Relaxed structures: LaAg4In8

The amount of Pt in LaAg4In8 was varied, by putting it in place of one Ag atom (site 2 of 2) in cells of 26 and 13 atoms. In each cell the atoms and the lattice relaxed.

LaAg4In8 (C2/m), relaxed in r2SCAN:
{"group": "C2/m", "cell": {"a": 11.558, "b": 9.955, "c": 5.947, "beta": 120.17}, "sites": [["Ag", "4e", 0.25, 0.25, 0], ["Ag", "4f", 0.25, 0.25, 0.5], ["In", "4g", 0, 0.3459, 0], ["In", "4h", 0, 0.2156, 0.5], ["In", "4i", 0.1539, 0.5, 0.6532], ["In", "4i", 0.215, 0, 0.7172], ["La", "2a", 0, 0, 0]]}

LaAg4In8 (C2/m), relaxed in HSE06:
{"group": "C2/m", "cell": {"a": 11.593, "b": 9.986, "c": 5.971, "beta": 120.13}, "sites": [["Ag", "4e", 0.25, 0.25, 0], ["Ag", "4f", 0.25, 0.25, 0.5], ["In", "4g", 0, 0.3464, 0], ["In", "4h", 0, 0.2151, 0.5], ["In", "4i", 0.1534, 0.5, 0.6528], ["In", "4i", 0.2144, 0, 0.7168], ["La", "2a", 0, 0, 0]]}

Pt substituting for Ag (site 2 of 2) in LaAg4In8 (C2/m), 12.5% Pt, relaxed in PBEsol:
26
Lattice="4.9384 4.9002 -2.9304 4.9588 -4.9345 -2.9542 -4.8741 -4.9281 -8.7295" pbc="T T T"
In 2.873 -4.93 -11.695
In 4.967 -2.852 -11.703
In 0.027 -6.48 -11.641
Ag 2.514 -7.407 -10.249
Ag 2.521 -2.489 -10.194
In -1.491 -4.988 -8.781
In 1.572 -4.949 -8.765
In 0.034 -2.138 -8.754
In 4.99 -1.546 -8.782
In 2.144 -0.016 -8.772
Ag 2.512 -2.481 -7.307
In 4.99 -2.825 -5.86
In 2.879 -4.946 -5.842
In 0.033 -3.417 -5.833
La 0.032 -0.014 -5.83
In 3.451 -0.014 -5.849
In 6.514 0.026 -5.833
Ag -2.437 -2.464 -4.365
Ag 2.502 -2.473 -4.421
Ag 2.509 2.444 -4.366
In 4.996 1.518 -2.973
In 0.056 -2.11 -2.911
In 2.15 -0.032 -2.919
Pt 2.479 -2.467 -1.477
Ag 2.469 2.45 -1.465
La 0 0 0

Pt substituting for Ag (site 2 of 2) in LaAg4In8 (C2/m), 12.5% Pt, relaxed in r2SCAN:
26
Lattice="4.9796 4.9305 -2.9703 5.0054 -4.9745 -3.0015 -4.9098 -4.9669 -8.854" pbc="T T T"
In 2.896 -4.971 -11.867
In 5.01 -2.873 -11.874
In 0.027 -6.534 -11.803
Ag 2.539 -7.468 -10.402
Ag 2.552 -2.519 -10.331
In -1.502 -5.039 -8.915
In 1.587 -4.994 -8.892
In 0.036 -2.176 -8.881
In 5.039 -1.562 -8.909
In 2.172 -0.023 -8.899
Ag 2.538 -2.505 -7.413
In 2.904 -4.988 -5.927
In 0.036 -3.449 -5.917
In 5.039 -2.835 -5.945
La 0.035 -0.018 -5.912
In 3.488 -0.017 -5.934
In 6.577 0.028 -5.911
Ag 2.523 -2.492 -4.494
Ag -2.455 -2.483 -4.427
Ag 2.537 2.457 -4.423
In 0.065 -2.138 -2.952
In 2.179 -0.04 -2.959
In 5.048 1.523 -3.023
Pt 2.503 -2.487 -1.501
Ag 2.49 2.465 -1.485
La 0 0 0

Pt substituting for Ag (site 2 of 2) in LaAg4In8 (C2/m), 12.5% Pt, relaxed in HSE06:
26
Lattice="4.995 4.9447 -2.9725 5.0188 -4.9888 -3.0073 -4.9265 -4.9855 -8.8702" pbc="T T T"
In 2.904 -4.984 -11.893
In 5.022 -2.888 -11.899
In 0.024 -6.553 -11.821
Ag 2.549 -7.488 -10.42
Ag 2.552 -2.523 -10.357
In -1.502 -5.057 -8.933
In 1.584 -5.007 -8.909
In 0.035 -2.173 -8.896
In 5.049 -1.565 -8.925
In 2.172 -0.023 -8.913
Ag 2.544 -2.515 -7.425
In 5.052 -2.857 -5.953
In 2.915 -5.007 -5.937
In 0.038 -3.464 -5.924
La 0.034 -0.02 -5.921
In 3.504 -0.023 -5.941
In 6.589 0.027 -5.917
Ag 2.535 -2.507 -4.493
Ag -2.463 -2.493 -4.435
Ag 2.538 2.459 -4.43
In 0.066 -2.141 -2.951
In 2.184 -0.046 -2.957
In 5.063 1.524 -3.029
Pt 2.509 -2.494 -1.504
Ag 2.498 2.472 -1.486
La 0 0 0

Pt substituting for Ag (site 2 of 2) in LaAg4In8 (C2/m), 25% Pt, relaxed in PBEsol:
13
Lattice="0.0472 -0.0338 -5.8236 4.8833 4.8943 2.9006 4.8999 -4.877 2.8426" pbc="T T T"
In 4.899 -1.543 -2.928
In 2.137 -0.035 -2.933
Pt 2.474 -2.455 -1.49
Ag 2.465 2.43 -1.461
In 4.904 -2.791 -0.061
In 3.384 -0.046 -0.062
La 0 0 0
In 6.446 0.03 -0.018
In 4.927 2.774 -0.02
Ag 2.45 -2.438 1.421
Ag 2.442 2.447 1.45
In 4.932 1.527 2.847
In 7.694 0.018 2.853

Pt substituting for Ag (site 2 of 2) in LaAg4In8 (C2/m), 25% Pt, relaxed in r2SCAN:
13
Lattice="0.0605 -0.0449 -5.9044 4.9107 4.9276 2.9391 4.9384 -4.9102 2.8621" pbc="T T T"
In 4.939 -1.562 -2.973
In 2.167 -0.046 -2.98
Pt 2.499 -2.478 -1.521
Ag 2.486 2.441 -1.483
In 4.943 -2.803 -0.076
In 3.412 -0.058 -0.078
La 0 0 0
In 6.498 0.03 -0.025
In 4.967 2.776 -0.028
Ag 2.469 -2.455 1.431
Ag 2.455 2.464 1.47
In 7.742 0.018 2.876
In 4.971 1.535 2.87

Pt substituting for Ag (site 2 of 2) in LaAg4In8 (C2/m), 25% Pt, relaxed in HSE06:
13
Lattice="0.0609 -0.0445 -5.9066 4.9271 4.9407 2.9396 4.9488 -4.9176 2.8632" pbc="T T T"
In 4.95 -1.558 -2.975
In 2.17 -0.047 -2.975
Pt 2.505 -2.481 -1.522
Ag 2.494 2.448 -1.484
In 4.952 -2.81 -0.082
In 3.426 -0.058 -0.078
La 0 0 0
In 6.511 0.037 -0.026
In 4.984 2.788 -0.022
Ag 2.474 -2.459 1.432
Ag 2.464 2.47 1.47
In 7.767 0.026 2.871
In 4.987 1.536 2.871
